Relaxed structures: Hf2TaTe6

In Hf2TaTe6, a fraction x of the Hf atoms was replaced by Zr. Every composition used one cell of 9 atoms with 2 of these sites, and the atoms and the lattice relaxed.

HfZrTaTe6 (Cm), relaxed in rVV10:
{"group": "Cm", "cell": {"a": 17.962, "b": 3.902, "c": 8.353, "beta": 108.36}, "sites": [["Hf", "2a", 0.1664, 0.5, 0.3323], ["Ta", "2a", 0.4984, 0.5, 0.9968], ["Te", "2a", 0.0053, 0.5, 0.7528], ["Te", "2a", 0.1631, 0, 0.5878], ["Te", "2a", 0.1658, 0, 0.0749], ["Te", "2a", 0.3332, 0.5, 0.9295], ["Te", "2a", 0.3362, 0.5, 0.4097], ["Te", "2a", 0.4963, 0, 0.2455], ["Zr", "2a", 0.3351, 0, 0.6708]]}

HfZrTaTe6 (Cm), relaxed in HSE06+D3(BJ):
{"group": "Cm", "cell": {"a": 17.229, "b": 3.752, "c": 7.995, "beta": 108.07}, "sites": [["Hf", "2a", 0.334, 0, 0.6686], ["Ta", "2a", 0.001, 0, 0.002], ["Te", "2a", 0.006, 0.5, 0.7478], ["Te", "2a", 0.1613, 0, 0.5962], ["Te", "2a", 0.1687, 0, 0.0647], ["Te", "2a", 0.3318, 0.5, 0.9323], ["Te", "2a", 0.3392, 0.5, 0.4057], ["Te", "2a", 0.4929, 0, 0.2534], ["Zr", "2a", 0.1651, 0.5, 0.3294]]}

Zr2TaTe6 (C2/m), relaxed in rVV10:
{"group": "C2/m", "cell": {"a": 17.962, "b": 3.901, "c": 8.373, "beta": 108.45}, "sites": [["Ta", "2a", 0, 0, 0], ["Te", "4i", 0.0049, 0.5, 0.7546], ["Te", "4i", 0.1627, 0, 0.5901], ["Te", "4i", 0.1663, 0, 0.0721], ["Zr", "4i", 0.166, 0.5, 0.3316]]}

Zr2TaTe6 (C2/m), relaxed in HSE06+D3(BJ):
{"group": "C2/m", "cell": {"a": 17.227, "b": 3.748, "c": 8.006, "beta": 108.2}, "sites": [["Ta", "2a", 0, 0, 0], ["Te", "4i", 0.0069, 0.5, 0.7478], ["Te", "4i", 0.1606, 0, 0.5962], ["Te", "4i", 0.1685, 0, 0.0657], ["Zr", "4i", 0.1657, 0.5, 0.3309]]}
